Relaxed structures: Fe3Pd8

In Fe3Pd8, every Pd atom was replaced by Pt or Au. Each began in the structure of Fe3Pd8, and the atoms and the lattice relaxed within its symmetry.

Fe3Pd8 (C2/m), spin-polarized, relaxed in PBEsol:
{"group": "C2/m", "cell": {"a": 8.56, "b": 3.779, "c": 9.84, "beta": 105.64}, "sites": [["Fe", "2a", 0, 0, 0], ["Fe", "4i", 0.093, 0, 0.6377], ["Pd", "4i", 0.0455, 0.5, 0.8179], ["Pd", "4i", 0.1315, 0.5, 0.4547], ["Pd", "4i", 0.1832, 0, 0.2742], ["Pd", "4i", 0.2251, 0.5, 0.0906]]}

Fe3Pd8 (C2/m), spin-polarized, relaxed in HSE06:
{"group": "C2/m", "cell": {"a": 8.726, "b": 3.735, "c": 10.258, "beta": 106.93}, "sites": [["Fe", "2a", 0, 0, 0], ["Fe", "4i", 0.0965, 0, 0.6409], ["Pd", "4i", 0.0478, 0.5, 0.8157], ["Pd", "4i", 0.1285, 0.5, 0.4538], ["Pd", "4i", 0.1864, 0, 0.2767], ["Pd", "4i", 0.2165, 0.5, 0.0874]]}

Fe3Pt8 (C2/m), spin-polarized, relaxed in PBEsol:
{"group": "C2/m", "cell": {"a": 8.642, "b": 3.826, "c": 9.852, "beta": 105.59}, "sites": [["Fe", "2a", 0, 0, 0], ["Fe", "4i", 0.0906, 0, 0.6348], ["Pt", "4i", 0.0433, 0.5, 0.8175], ["Pt", "4i", 0.1307, 0.5, 0.4532], ["Pt", "4i", 0.186, 0, 0.2736], ["Pt", "4i", 0.2262, 0.5, 0.0901]]}

Fe3Pt8 (C2/m), spin-polarized, relaxed in HSE06:
{"group": "C2/m", "cell": {"a": 8.787, "b": 3.804, "c": 10.114, "beta": 106.58}, "sites": [["Fe", "2a", 0, 0, 0], ["Fe", "4i", 0.0935, 0, 0.6387], ["Pt", "4i", 0.0437, 0.5, 0.8152], ["Pt", "4i", 0.1283, 0.5, 0.4512], ["Pt", "4i", 0.1907, 0, 0.2751], ["Pt", "4i", 0.2207, 0.5, 0.0871]]}

Fe3Au8 (C2/m), spin-polarized, relaxed in PBEsol:
{"group": "C2/m", "cell": {"a": 8.915, "b": 3.975, "c": 10.126, "beta": 105.21}, "sites": [["Au", "4i", 0.0467, 0.5, 0.8174], ["Au", "4i", 0.1337, 0.5, 0.4553], ["Au", "4i", 0.1804, 0, 0.2731], ["Au", "4i", 0.2267, 0.5, 0.0915], ["Fe", "2a", 0, 0, 0], ["Fe", "4i", 0.0852, 0, 0.622]]}

Fe3Au8 (C2/m), spin-polarized, relaxed in HSE06:
{"group": "C2/m", "cell": {"a": 9.181, "b": 3.962, "c": 10.476, "beta": 105.12}, "sites": [["Au", "4i", 0.042, 0.5, 0.8198], ["Au", "4i", 0.131, 0.5, 0.4529], ["Au", "4i", 0.1878, 0, 0.2742], ["Au", "4i", 0.2275, 0.5, 0.0902], ["Fe", "2a", 0, 0, 0], ["Fe", "4i", 0.0889, 0, 0.6334]]}

Fe3Au8 (C2/m), held on the lattice of Fe3Pd8, spin-polarized, relaxed in r2SCAN:
{"group": "C2/m", "cell": {"a": 8.633, "b": 3.798, "c": 10.01, "beta": 106.02}, "sites": [["Au", "4i", 0.0465, 0.5, 0.8168], ["Au", "4i", 0.1321, 0.5, 0.4548], ["Au", "4i", 0.1829, 0, 0.2745], ["Au", "4i", 0.2244, 0.5, 0.0903], ["Fe", "2a", 0, 0, 0], ["Fe", "4i", 0.0887, 0, 0.6272]]}

Fe3Au8 (C2/m), held on the lattice of Fe3Pd8, spin-polarized, relaxed in PBEsol:
{"group": "C2/m", "cell": {"a": 8.56, "b": 3.779, "c": 9.84, "beta": 105.64}, "sites": [["Au", "4i", 0.0463, 0.5, 0.817], ["Au", "4i", 0.133, 0.5, 0.4552], ["Au", "4i", 0.1824, 0, 0.2741], ["Au", "4i", 0.2257, 0.5, 0.0908], ["Fe", "2a", 0, 0, 0], ["Fe", "4i", 0.0872, 0, 0.6259]]}

Fe3Au8 (C2/m), held on the lattice of Fe3Pd8, spin-polarized, relaxed in HSE06:
{"group": "C2/m", "cell": {"a": 8.73, "b": 3.732, "c": 10.263, "beta": 106.94}, "sites": [["Au", "4i", 0.0428, 0.5, 0.8186], ["Au", "4i", 0.1307, 0.5, 0.4527], ["Au", "4i", 0.1899, 0, 0.2752], ["Au", "4i", 0.2244, 0.5, 0.0894], ["Fe", "2a", 0, 0, 0], ["Fe", "4i", 0.0881, 0, 0.6322]]}
